Relaxed structures: Pb3CdTe4

Biaxial strain was applied to Pb3CdTe4 in the (0001) plane. Positive strain is tensile. Indices refer to the conventional cell of the ordered crystal (R-3m). The atoms and the rest of the lattice relaxed, so that the only stress is the imposed one.

Pb3CdTe4 (R-3m), relaxed in HSE06:
{"group": "R-3m", "cell": {"a": 4.532, "c": 44.3}, "sites": [["Cd", "3a", 0, 0, 0], ["Pb", "3b", 0, 0, 0.5], ["Pb", "6c", 0, 0, 0.2528], ["Te", "6c", 0, 0, 0.1235], ["Te", "6c", 0, 0, 0.3701]]}

Pb3CdTe4 (R-3m), -2.4% biaxial strain in the (0001) plane, relaxed in HSE06:
{"group": "R-3m", "cell": {"a": 4.423, "c": 45.412}, "sites": [["Cd", "3a", 0, 0, 0], ["Pb", "3b", 0, 0, 0.5], ["Pb", "6c", 0, 0, 0.2528], ["Te", "6c", 0, 0, 0.1235], ["Te", "6c", 0, 0, 0.37]]}

Pb3CdTe4 (R-3m), -2.4% biaxial strain in the (0001) plane, relaxed in PBEsol:
{"group": "R-3m", "cell": {"a": 4.374, "c": 44.913}, "sites": [["Cd", "3a", 0, 0, 0], ["Pb", "3b", 0, 0, 0.5], ["Pb", "6c", 0, 0, 0.253], ["Te", "6c", 0, 0, 0.1235], ["Te", "6c", 0, 0, 0.3698]]}

Pb3CdTe4 (R-3m), -2.4% biaxial strain in the (0001) plane, relaxed in r2SCAN:
{"group": "R-3m", "cell": {"a": 4.43, "c": 45.562}, "sites": [["Cd", "3a", 0, 0, 0], ["Pb", "3b", 0, 0, 0.5], ["Pb", "6c", 0, 0, 0.2528], ["Te", "6c", 0, 0, 0.1236], ["Te", "6c", 0, 0, 0.3701]]}

Pb3CdTe4 (R-3m), -1.2% biaxial strain in the (0001) plane, relaxed in HSE06:
{"group": "R-3m", "cell": {"a": 4.478, "c": 44.857}, "sites": [["Cd", "3a", 0, 0, 0], ["Pb", "3b", 0, 0, 0.5], ["Pb", "6c", 0, 0, 0.2528], ["Te", "6c", 0, 0, 0.1235], ["Te", "6c", 0, 0, 0.37]]}

Pb3CdTe4 (R-3m), -1.2% biaxial strain in the (0001) plane, relaxed in PBEsol:
{"group": "R-3m", "cell": {"a": 4.427, "c": 44.318}, "sites": [["Cd", "3a", 0, 0, 0], ["Pb", "3b", 0, 0, 0.5], ["Pb", "6c", 0, 0, 0.253], ["Te", "6c", 0, 0, 0.1235], ["Te", "6c", 0, 0, 0.3699]]}

Pb3CdTe4 (R-3m), -1.2% biaxial strain in the (0001) plane, relaxed in r2SCAN:
{"group": "R-3m", "cell": {"a": 4.485, "c": 45.008}, "sites": [["Cd", "3a", 0, 0, 0], ["Pb", "3b", 0, 0, 0.5], ["Pb", "6c", 0, 0, 0.2528], ["Te", "6c", 0, 0, 0.1236], ["Te", "6c", 0, 0, 0.3701]]}

Pb3CdTe4 (R-3m), +1.2% biaxial strain in the (0001) plane, relaxed in HSE06:
{"group": "R-3m", "cell": {"a": 4.586, "c": 43.748}, "sites": [["Cd", "3a", 0, 0, 0], ["Pb", "3b", 0, 0, 0.5], ["Pb", "6c", 0, 0, 0.2528], ["Te", "6c", 0, 0, 0.1235], ["Te", "6c", 0, 0, 0.3701]]}

Pb3CdTe4 (R-3m), +1.2% biaxial strain in the (0001) plane, relaxed in PBEsol:
{"group": "R-3m", "cell": {"a": 4.535, "c": 43.111}, "sites": [["Cd", "3a", 0, 0, 0], ["Pb", "3b", 0, 0, 0.5], ["Pb", "6c", 0, 0, 0.253], ["Te", "6c", 0, 0, 0.1235], ["Te", "6c", 0, 0, 0.3699]]}

Pb3CdTe4 (R-3m), +1.2% biaxial strain in the (0001) plane, relaxed in r2SCAN:
{"group": "R-3m", "cell": {"a": 4.594, "c": 43.896}, "sites": [["Cd", "3a", 0, 0, 0], ["Pb", "3b", 0, 0, 0.5], ["Pb", "6c", 0, 0, 0.2528], ["Te", "6c", 0, 0, 0.1235], ["Te", "6c", 0, 0, 0.3702]]}

Pb3CdTe4 (R-3m), +2.4% biaxial strain in the (0001) plane, relaxed in HSE06:
{"group": "R-3m", "cell": {"a": 4.641, "c": 43.186}, "sites": [["Cd", "3a", 0, 0, 0], ["Pb", "3b", 0, 0, 0.5], ["Pb", "6c", 0, 0, 0.2527], ["Te", "6c", 0, 0, 0.1235], ["Te", "6c", 0, 0, 0.3701]]}

Pb3CdTe4 (R-3m), +2.4% biaxial strain in the (0001) plane, relaxed in PBEsol:
{"group": "R-3m", "cell": {"a": 4.589, "c": 42.492}, "sites": [["Cd", "3a", 0, 0, 0], ["Pb", "3b", 0, 0, 0.5], ["Pb", "6c", 0, 0, 0.253], ["Te", "6c", 0, 0, 0.1234], ["Te", "6c", 0, 0, 0.3699]]}

Pb3CdTe4 (R-3m), +2.4% biaxial strain in the (0001) plane, relaxed in r2SCAN:
{"group": "R-3m", "cell": {"a": 4.648, "c": 43.335}, "sites": [["Cd", "3a", 0, 0, 0], ["Pb", "3b", 0, 0, 0.5], ["Pb", "6c", 0, 0, 0.2528], ["Te", "6c", 0, 0, 0.1235], ["Te", "6c", 0, 0, 0.3702]]}

Pb3CdTe4 (R-3m), +2.4% biaxial strain in the (0001) plane, other dimensions held, relaxed in HSE06:
{"group": "R-3m", "cell": {"a": 4.641, "c": 44.306}, "sites": [["Cd", "3a", 0, 0, 0], ["Pb", "3b", 0, 0, 0.5], ["Pb", "6c", 0, 0, 0.2527], ["Te", "6c", 0, 0, 0.1235], ["Te", "6c", 0, 0, 0.3701]]}

Pb3CdTe4 (R-3m), +2.4% biaxial strain in the (0001) plane, other dimensions held, relaxed in PBEsol:
{"group": "R-3m", "cell": {"a": 4.589, "c": 43.718}, "sites": [["Cd", "3a", 0, 0, 0], ["Pb", "3b", 0, 0, 0.5], ["Pb", "6c", 0, 0, 0.2529], ["Te", "6c", 0, 0, 0.1235], ["Te", "6c", 0, 0, 0.3699]]}

Pb3CdTe4 (R-3m), +2.4% biaxial strain in the (0001) plane, other dimensions held, relaxed in r2SCAN:
{"group": "R-3m", "cell": {"a": 4.648, "c": 44.455}, "sites": [["Cd", "3a", 0, 0, 0], ["Pb", "3b", 0, 0, 0.5], ["Pb", "6c", 0, 0, 0.2528], ["Te", "6c", 0, 0, 0.1236], ["Te", "6c", 0, 0, 0.3702]]}
